Monoclinic Cd6Se3Te2S from first principles

This crystal was built from Cd2SeTe (Pmc21; itself made from CdTe by substitution) by relaxing it anew from a structure of space group R3m, then replacing 33.3% of the Te by S in an ordered pattern.

VASP relaxed the cell in PBEsol, with PBE PAW potentials (S, Se, Cd, Te), a 450 eV cutoff, Gaussian smearing of 0.02 eV. That geometry also served for the hybrid HSE06@PBE (GPAW). A copy was also relaxed with the machine-learned potential PET-OMAD-S.

Computing times, on virtual CPUs of a shared server
Method | k-points | One run
PBEsol (VASP) | 3×4×4 | not given
GLLB-SC (GPAW) | 3×4×4 | 5 min on 2 CPUs
HSE06@PBE (GPAW) | 2×2×2 | 1.8 min on 4 CPUs
PET-OMAD-S | n/a | under 1 s on 1 CPU
One run is the wall time to compute the 12-atom cell from scratch, at fixed geometry with those k-points, plus any analysis of its bands, orbitals and charges, which differs between methods.

Spin-orbit coupling is left out of the properties listed below, though the crystal holds Te. The formation energy's elemental references include the S8 molecule.

{"space_group": "Cm (No. 8)", "abc_angstrom": [7.566, 13.118, 7.558], "angles": [90, 109.41, 90], "sites": [["Se", "4b", 0.4584, 0.3374, 0.3767], ["Se", "2a", 0.4602, 0, 0.375], ["Cd", "4b", 0.3459, 0.3473, 0.0074], ["Cd", "2a", 0.3131, 0, 0.0042], ["Cd", "2a", 0.8357, 0, 0.5121], ["Cd", "4b", 0.3296, 0.1676, 0.484], ["S", "2a", 0.9583, 0, 0.872], ["Te", "4b", 0.4576, 0.1684, 0.8753]]}

Method | Band gap (eV) | Formation energy (eV/atom) | Volume per atom (Å³) | Bulk modulus (GPa)
PBEsol | 0.45 | −0.496 | 29.48 | n/a
HSE06@PBE | 1.31 | n/a | n/a | n/a
PET-OMAD-S | n/a | −0.501 | 29.42 | 48

In PBEsol the gap is direct in this ordered cell; the valence edge is mainly Te p and Se p.

At 0 K, PET-OMAD-S finds no imaginary vibration at the zone centre.